Relaxed structures: SnGe2SiO8

Biaxial strain was applied to SnGe2SiO8 in the (001) plane. Positive strain is tensile. Indices refer to the conventional cell of the ordered crystal (Cmm2). On the tetragonal axes of the simpler crystal in which Si and Sn aren't told apart, (001) is of the type {001}. The atoms and the rest of the lattice relaxed, so that the only stress is the imposed one.

SnGe2SiO8 (Cmm2), -2% biaxial strain in the (001) plane, relaxed in PBE (VASP):
{"group": "Cmm2", "cell": {"a": 6.184, "b": 6.306, "c": 5.979}, "sites": [["Ge", "2a", 0, 0, 0.0053], ["Ge", "2b", 0, 0.5, 0.7573], ["O", "4d", 0.1999, 0, 0.7661], ["O", "4d", 0.2111, 0, 0.2345], ["O", "4e", 0, 0.3085, 0.0119], ["O", "4e", 0, 0.3216, 0.4871], ["Si", "2b", 0, 0.5, 0.2427], ["Sn", "2a", 0, 0, 0.4955]]}

SnGe2SiO8 (Cmm2), -1% biaxial strain in the (001) plane, relaxed in PBE (VASP):
{"group": "Cmm2", "cell": {"a": 6.247, "b": 6.37, "c": 5.938}, "sites": [["Ge", "2a", 0, 0, 0.995], ["Ge", "2b", 0, 0.5, 0.243], ["O", "4d", 0.1997, 0, 0.2339], ["O", "4d", 0.2106, 0, 0.7655], ["O", "4e", 0, 0.3095, 0.988], ["O", "4e", 0, 0.3219, 0.513], ["Si", "2b", 0, 0.5, 0.7571], ["Sn", "2a", 0, 0, 0.5043]]}

SnGe2SiO8 (Cmm2), +1% biaxial strain in the (001) plane, relaxed in PBE (VASP):
{"group": "Cmm2", "cell": {"a": 6.373, "b": 6.499, "c": 5.865}, "sites": [["Ge", "2a", 0, 0, 0.9954], ["Ge", "2b", 0, 0.5, 0.2435], ["O", "4d", 0.1989, 0, 0.2337], ["O", "4d", 0.2088, 0, 0.7656], ["O", "4e", 0, 0.3122, 0.9877], ["O", "4e", 0, 0.3228, 0.5131], ["Si", "2b", 0, 0.5, 0.7567], ["Sn", "2a", 0, 0, 0.5041]]}

SnGe2SiO8 (Cmm2), +2% biaxial strain in the (001) plane, relaxed in PBE (VASP):
{"group": "Cmm2", "cell": {"a": 6.436, "b": 6.563, "c": 5.833}, "sites": [["Ge", "2a", 0, 0, 0.0044], ["Ge", "2b", 0, 0.5, 0.7563], ["O", "4d", 0.1982, 0, 0.7664], ["O", "4d", 0.2077, 0, 0.2343], ["O", "4e", 0, 0.3137, 0.0124], ["O", "4e", 0, 0.3235, 0.4867], ["Si", "2b", 0, 0.5, 0.2434], ["Sn", "2a", 0, 0, 0.4961]]}

SnGe2SiO8 (Cmm2), +2% biaxial strain in the (001) plane, other dimensions held, relaxed in PBE (VASP):
{"group": "Cmm2", "cell": {"a": 6.436, "b": 6.563, "c": 5.9}, "sites": [["Ge", "2a", 0, 0, 0.0046], ["Ge", "2b", 0, 0.5, 0.7566], ["O", "4d", 0.1979, 0, 0.7663], ["O", "4d", 0.2075, 0, 0.2344], ["O", "4e", 0, 0.3138, 0.0125], ["O", "4e", 0, 0.3236, 0.4866], ["Si", "2b", 0, 0.5, 0.2433], ["Sn", "2a", 0, 0, 0.496]]}
